VCr2Mn (I4/mmm)

The starting structure is a calculated one from the Alexandria database (agm005639327).

How was it computed?
PBEsol: plane-wave DFT (our DFT code), gave the structure
HSE06: hybrid DFT (our DFT code), at the PBEsol geometry
PET-OMat-S: machine-learned potential, relaxed for itself

Computing times, on virtual CPUs of a shared AMD EPYC server
Method | k-points | One run
PBEsol (our DFT code) | 10×10×10 | 52 s on 1 CPU
r2SCAN (VASP) | 10×10×10 | not given
r2SCAN-L (VASP) | 10×10×10 | not given
HSE06 (our DFT code) | 10×10×10 | 57 s on 12 CPUs
PET-OMat-S | n/a | under 1 s on 1 CPU
One run is the wall time to compute the 8-atom cell from scratch, at fixed geometry with those k-points, plus any analysis of its bands, orbitals and charges, which differs between methods.

The properties listed below are for a state with no moment on Cr or Mn. The formation energy's elemental references include antiferromagnetic fcc Mn. HSE06 tends to make a metal's bands too wide and its moments too large, so a GGA is often nearer to measurement. The density of states is a broadened average over interpolated bands, and can be 20% or more from the value at the Fermi level itself.

Where are the atoms?
The crystal is tetragonal (I4/mmm). Its primitive cell in JSON:
{"lattice_angstrom": [[0.0, -3.9959, 0.0], [-3.9959, 0.0, 0.0], [1.998, -1.998, -5.6594]], "species": ["V", "V", "Cr", "Cr", "Cr", "Cr", "Mn", "Mn"], "fractional": [[0.1261, 0.8739, 0.7479], [0.8739, 0.1261, 0.2521], [0.5, 0.0, 0.0], [0.0, 0.5, 0.0], [0.3761, 0.6239, 0.2479], [0.6239, 0.3761, 0.7521], [0.75, 0.75, 0.5], [0.25, 0.25, 0.5]]}

What does the calculation predict?
Formation energy (eV/atom): PBEsol gives −0.115, PET-OMat-S gives −0.111
Volume per atom (Å³): PBEsol gives 11.30, PET-OMat-S gives 11.70
Bulk modulus (GPa): PBEsol gives 271, PET-OMat-S gives 213
Density of states at E_F (states/eV per atom): PBEsol gives 0.68, HSE06 gives 0.22
Shear modulus (GPa): PBEsol gives 123, PET-OMat-S gives 108

It has no band gap in PBEsol, and the states at the Fermi level are mainly Cr d and Mn d. It has none in HSE06 either.

What is known of its stability?
At 0 K, PBEsol finds no imaginary vibration at the zone centre.